Relaxed structures: TiTaAl4

In TiTaAl4, one Al atom in 24 (site 4 of 4) was replaced by Si, Zn or Sn. All runs used one cell of 36 atoms, in which the atoms and the lattice relaxed.

TiTaAl4 (Amm2), relaxed in revTPSS (VASP):
{"group": "Amm2", "cell": {"a": 3.974, "b": 3.899, "c": 12.154}, "sites": [["Al", "2a", 0, 0, 0.4988], ["Al", "2b", 0.5, 0, 0.3282], ["Al", "2b", 0.5, 0, 0.6744], ["Al", "2b", 0.5, 0, 0.9986], ["Ta", "2a", 0, 0, 0.1556], ["Ti", "2a", 0, 0, 0.8444]]}

Si substituting for Al (site 4 of 4) in TiTaAl4 (Amm2), 1 in 24, relaxed in PBEsol (VASP):
{"group": "Imm2", "cell": {"a": 7.903, "b": 11.655, "c": 12.193}, "sites": [["Al", "2a", 0, 0, 0.2527], ["Al", "2a", 0, 0, 0.5762], ["Al", "2a", 0, 0, 0.9216], ["Al", "2b", 0, 0.5, 0.425], ["Al", "2b", 0, 0.5, 0.7481], ["Al", "4c", 0.25, 0.5, 0.2548], ["Al", "4d", 0, 0.1651, 0.4239], ["Al", "4d", 0, 0.1657, 0.7486], ["Al", "4d", 0, 0.1669, 0.0744], ["Al", "4d", 0, 0.3303, 0.5759], ["Al", "4d", 0, 0.3329, 0.919], ["Al", "4d", 0, 0.3333, 0.257], ["Al", "8e", 0.2499, 0.1674, 0.2503], ["Si", "2b", 0, 0.5, 0.0637], ["Ta", "4c", 0.2478, 0, 0.0942], ["Ta", "8e", 0.2391, 0.3387, 0.0955], ["Ti", "4c", 0.2459, 0.5, 0.9043], ["Ti", "8e", 0.2484, 0.1679, 0.9064]]}

Zn substituting for Al (site 4 of 4) in TiTaAl4 (Amm2), 1 in 24, relaxed in PBEsol (VASP):
{"group": "Imm2", "cell": {"a": 7.954, "b": 11.675, "c": 12.117}, "sites": [["Al", "2a", 0, 0, 0.2472], ["Al", "2a", 0, 0, 0.5787], ["Al", "2b", 0, 0.5, 0.0786], ["Al", "2b", 0, 0.5, 0.4241], ["Al", "2b", 0, 0.5, 0.7487], ["Al", "4c", 0.2492, 0, 0.7502], ["Al", "4d", 0, 0.1646, 0.0762], ["Al", "4d", 0, 0.1659, 0.4249], ["Al", "4d", 0, 0.166, 0.7499], ["Al", "4d", 0, 0.3329, 0.5788], ["Al", "4d", 0, 0.333, 0.2479], ["Al", "4d", 0, 0.3331, 0.9243], ["Al", "8e", 0.2498, 0.1666, 0.2485], ["Ta", "4c", 0.2497, 0, 0.4057], ["Ta", "8e", 0.2481, 0.3323, 0.4063], ["Ti", "4c", 0.2481, 0.5, 0.5936], ["Ti", "8e", 0.25, 0.3333, 0.0945], ["Zn", "2a", 0, 0, 0.9227]]}

Sn substituting for Al (site 4 of 4) in TiTaAl4 (Amm2), 1 in 24, relaxed in PBEsol (VASP):
{"group": "Imm2", "cell": {"a": 7.956, "b": 11.752, "c": 12.209}, "sites": [["Al", "2a", 0, 0, 0.2484], ["Al", "2a", 0, 0, 0.579], ["Al", "2b", 0, 0.5, 0.0767], ["Al", "2b", 0, 0.5, 0.4259], ["Al", "2b", 0, 0.5, 0.7493], ["Al", "4c", 0.2446, 0.5, 0.2467], ["Al", "4d", 0, 0.1644, 0.4259], ["Al", "4d", 0, 0.1701, 0.7474], ["Al", "4d", 0, 0.1712, 0.0819], ["Al", "4d", 0, 0.3327, 0.2469], ["Al", "4d", 0, 0.3331, 0.925], ["Al", "4d", 0, 0.3336, 0.5769], ["Al", "8e", 0.2499, 0.1658, 0.2485], ["Sn", "2a", 0, 0, 0.9268], ["Ta", "4c", 0.25, 0, 0.405], ["Ta", "8e", 0.2447, 0.3302, 0.4039], ["Ti", "4c", 0.2478, 0.5, 0.5968], ["Ti", "8e", 0.2485, 0.1668, 0.5948]]}

Sn substituting for Al (site 4 of 4) in TiTaAl4 (Amm2), 1 in 24, relaxed in revTPSS (VASP):
{"group": "Imm2", "cell": {"a": 7.967, "b": 11.755, "c": 12.203}, "sites": [["Al", "2a", 0, 0, 0.2494], ["Al", "2a", 0, 0, 0.5769], ["Al", "2a", 0, 0, 0.9254], ["Al", "2b", 0, 0.5, 0.0794], ["Al", "2b", 0, 0.5, 0.7486], ["Al", "4c", 0.2445, 0, 0.7469], ["Al", "4d", 0, 0.1665, 0.0772], ["Al", "4d", 0, 0.167, 0.4244], ["Al", "4d", 0, 0.1673, 0.7471], ["Al", "4d", 0, 0.329, 0.582], ["Al", "4d", 0, 0.3299, 0.2477], ["Al", "4d", 0, 0.3357, 0.9253], ["Al", "8e", 0.2499, 0.3342, 0.7486], ["Sn", "2b", 0, 0.5, 0.426], ["Ta", "4c", 0.25, 0, 0.4053], ["Ta", "8e", 0.2445, 0.1699, 0.9043], ["Ti", "4c", 0.2479, 0, 0.0963], ["Ti", "8e", 0.2485, 0.3333, 0.0945]]}
